Computed properties of Ta2NbW2C5 (R-3m)

The starting structure is that of TaC (Fm-3m), with 2/5 of the Ta replaced by W and 1/5 of the Ta replaced by Nb in one ordered arrangement.

How was it computed?
VASP relaxed the cell in PBEsol, with PBE PAW potentials (C, Nb_sv, Ta_pv, W_sv), a 520 eV cutoff, Gaussian smearing of 0.1 eV. A copy was also relaxed with the machine-learned potential PET-MAD-S 1.6.

Computing times, on virtual CPUs of a shared server
Method | k-points | One run
PBEsol (VASP) | 11×11×11 | 3.9 min on 2 CPUs
SCAN (VASP) | 11×11×11 | 3.6 min on 8 CPUs
PET-MAD-S 1.6 | n/a | under 1 s on 1 CPU
One run is the wall time to compute the 10-atom cell from scratch, at fixed geometry with those k-points, plus any analysis of its bands, orbitals and charges, which differs between methods.

A machine-learned potential finds that this structure, once disturbed, distorts and gains at least 10 meV per atom. The density of states is a broadened average over interpolated bands, and can be 20% or more from the value at the Fermi level itself. The formation energy's elemental references include diamond-cubic C.

Where are the atoms?
The crystal is trigonal (R-3m). Its primitive cell in extended XYZ format, in Å:
10
Lattice="-1.5569 -2.6967 0 1.5569 -2.6967 0 0 1.7978 12.7309" pbc="T T T"
C 0 0 11.415
C 0 -3.596 1.316
C 0 0 3.881
C 0 -1.798 6.365
C 0 -3.596 8.849
Nb 0 0 0
Ta 0 -1.798 10.142
Ta 0 -1.798 2.589
W 0 -3.596 5.082
W 0 0 7.649

What does the calculation predict?
Property | PBEsol | PET-MAD-S 1.6
Formation energy (eV/atom) | −0.320 | −0.341
Volume per atom (Å³) | 10.69 | 10.84
Bulk modulus (GPa) | n/a | 279
Density of states at E_F (states/eV per atom) | 0.32 | n/a

It has no band gap in PBEsol. With 15×15×15 k-points in place of 11×11×11, PBEsol gives a density of states at E_F of 0.36 states/eV per atom.

What is known of its stability?
At 0 K, PET-MAD-S 1.6 finds it unstable, with imaginary vibration in a supercell of 40 atoms (down to 143i cm⁻¹).